Crystal record: Ba3LaBi2 (Immm)

The starting structure is that of Ba2Bi (I4/mmm), with 1/4 of the Ba replaced by La in one ordered arrangement.

How was it computed?
The DFT code relaxed the cell in PBEsol, with the DFT code's soft PAW datasets, plane waves to 420 eV, Gaussian smearing of 0.1 eV. A copy was also relaxed with the machine-learned potential MACE-MPA-0 and r2SCAN.

Computing times, on virtual CPUs of a shared Intel Xeon (Granite Rapids) server
Method | k-points | One run
PBEsol | 8×8×8 | 83 s on 1 CPU
r2SCAN | 8×8×8 | 2.8 min on 1 CPU
MACE-MPA-0 | n/a | under 1 s on 1 CPU
One run is the wall time to compute the 6-atom cell from scratch, at fixed geometry with those k-points, plus any analysis of its bands, orbitals and charges, which differs between methods.

The density of states is a broadened average over interpolated bands, and can be 20% or more from the value at the Fermi level itself.

What does the calculation predict?
Property | Method and value
Formation energy (eV/atom) | PBEsol gives −0.769, MACE-MPA-0 gives −0.739, r2SCAN gives −0.927
Volume per atom (Å³) | PBEsol gives 40.37, MACE-MPA-0 gives 42.49, r2SCAN gives 42.75
Bulk modulus (GPa) | PBEsol gives 28, MACE-MPA-0 gives 23
Density of states at E_F (states/eV per atom) | PBEsol gives 1.05, r2SCAN gives 0.83
Shear modulus (GPa) | PBEsol gives 15, MACE-MPA-0 gives 14
Highest phonon at Γ (cm⁻¹) | PBEsol gives 95, MACE-MPA-0 gives 84

It has no band gap in PBEsol, and the states at the Fermi level are mainly La d and Ba d.

What is known of its stability?
At 0 K, PBEsol finds no imaginary vibration at the zone centre.

Where are the atoms?
data_Ba3LaBi2
_symmetry_space_group_name_H-M 'Immm'
_symmetry_Int_Tables_number 71
_cell_length_a 4.961
_cell_length_b 5.244
_cell_length_c 18.618
_cell_angle_alpha 90
_cell_angle_beta 90
_cell_angle_gamma 90
loop_
_atom_site_label
_atom_site_fract_x
_atom_site_fract_y
_atom_site_fract_z
Ba1 0 0 0.3217
Ba2 0 0.5 0
La1 0.5 0 0
Bi1 0 0 0.1296